Relaxed structures: InN

The outermost plane of In on both faces of a (10-10) film of InN was replaced by Al, Sc or Ga. The film has 16 atoms in its cell. They relaxed, at the in-plane lattice that an earlier step gave it.

A (10-10) film of InN, about 12 Å thick, relaxed in PBEsol (Quantum ESPRESSO):
16
Lattice="3.5311 0 0 0 5.7031 0 0 0 23.216" pbc="T T F"
N 1.766 3.53 6.502
In 1.766 5.542 6.795
In 0 2.88 7.435
N 0 0.734 7.534
In 0 0.005 9.626
N 0 3.556 9.554
N 1.766 0.718 10.599
In 1.766 2.882 10.556
N 1.766 3.57 12.617
In 1.766 0.03 12.66
In 0 2.857 13.59
N 0 0.705 13.662
N 0 3.585 15.682
In 0 0.028 15.781
In 1.766 2.691 16.421
N 1.766 0.678 16.714

A (10-10) film of InN, about 12 Å thick, with Al for the outermost In, relaxed in PBEsol (Quantum ESPRESSO):
16
Lattice="3.5311 0 0 0 5.7031 0 0 0 23.2133" pbc="T T F"
N 1.766 3.839 6.851
Al 1.766 5.613 7.048
N 0 0.671 7.407
In 0 2.906 7.474
N 0 3.47 9.624
In 0 5.618 9.591
N 1.766 0.634 10.547
In 1.766 2.798 10.593
In 1.766 5.65 12.62
N 1.766 3.485 12.667
N 0 0.619 13.589
In 0 2.767 13.623
In 0 0.055 15.74
N 0 3.523 15.806
Al 1.766 2.762 16.165
N 1.766 0.987 16.362

A (10-10) film of InN, about 12 Å thick, with Sc for the outermost In, relaxed in PBEsol (Quantum ESPRESSO):
16
Lattice="3.5311 0 0 0 5.7031 0 0 0 23.2133" pbc="T T F"
N 1.766 3.71 6.677
Sc 1.766 5.652 6.696
N 0 0.673 7.481
In 0 2.88 7.504
N 0 3.502 9.598
In 0 5.659 9.572
N 1.766 0.655 10.567
In 1.766 2.82 10.591
N 1.766 3.507 12.646
In 1.766 5.671 12.622
N 0 0.65 13.615
In 0 2.807 13.642
In 0 0.029 15.71
N 0 3.524 15.732
N 1.766 0.858 16.536
Sc 1.766 2.801 16.518

A (10-10) film of InN, about 12 Å thick, with Ga for the outermost In, relaxed in PBEsol (Quantum ESPRESSO):
16
Lattice="3.5311 0 0 0 5.7031 0 0 0 23.2133" pbc="T T F"
N 1.766 3.759 6.748
Ga 1.766 5.564 7.008
N 0 0.688 7.452
In 0 2.89 7.46
N 0 3.501 9.597
In 0 5.652 9.603
N 1.766 0.665 10.565
In 1.766 2.83 10.58
N 1.766 3.516 12.648
In 1.766 5.682 12.633
N 0 0.649 13.616
In 0 2.801 13.611
In 0 0.039 15.753
N 0 3.54 15.761
Ga 1.766 2.712 16.206
N 1.766 0.908 16.465
